Tetragonal La6Sn3S2 from first principles

This crystal was built from La6Sn3O2 (I4/mmm) by replacing O by S.

How was it computed?
Structure relaxed by r2SCAN in the program VASP. Also run on that structure: the hybrid HSE06 (VASP). Relaxed separately: PBEsol (VASP).

Computing times, on virtual CPUs of a shared Intel Xeon server
Method | k-points | One run
r2SCAN (VASP) | 6×6×6 | 17 min on 16 CPUs
PBEsol (VASP) | 6×6×6 | 3.6 min on 8 CPUs
HSE06 (VASP) | 6×6×6 | 78 min on 16 CPUs
One run is the wall time to compute the 11-atom cell from scratch, at fixed geometry with those k-points, plus any analysis of its bands, orbitals and charges, which differs between methods. HSE06 (VASP) takes its exact exchange from every second k-point along each axis.

A machine-learned potential finds that this structure, once disturbed, distorts and gains at least 48 meV per atom. The formation energy's elemental references include the S8 molecule. HSE06 tends to make a metal's bands too wide and its moments too large, so a GGA is often nearer to measurement. The density of states is a broadened average over interpolated bands, and can be 20% or more from the value at the Fermi level itself.

Where are the atoms?
The crystal is tetragonal (I4/mmm). Its primitive cell in fractional coordinates:
a, b, c = 5.352, 5.352, 13.855 Å; α, β, γ = 101.14°, 78.86°, 90°
S 0.3976 0.6024 0.2047
S 0.6024 0.3976 0.7953
Sn 0 0 0
Sn 0.1718 0.8282 0.6563
Sn 0.8282 0.1718 0.3437
La 0.2933 0.7067 0.4133
La 0.7067 0.2933 0.5867
La 0.5783 0.9217 0.8434
La 0.4217 0.0783 0.1567
La 0.0783 0.4217 0.8434
La 0.9217 0.5783 0.1567

What is known of its stability?
At 0 K, the machine-learned potential MACE-MPA-0 finds almost no stiffness against one strain.

What does the calculation predict?
Method | Formation energy (eV/atom) | Volume per atom (Å³) | Density of states within 0.4 eV of E_F (states/eV per atom)
r2SCAN | −1.238 | 34.70 | 0.59
HSE06 | n/a | n/a | 0.47
PBEsol | −1.048 | 33.13 | 0.69

It has no band gap in r2SCAN, and the states at the Fermi level are mainly La d. It has none in HSE06 either.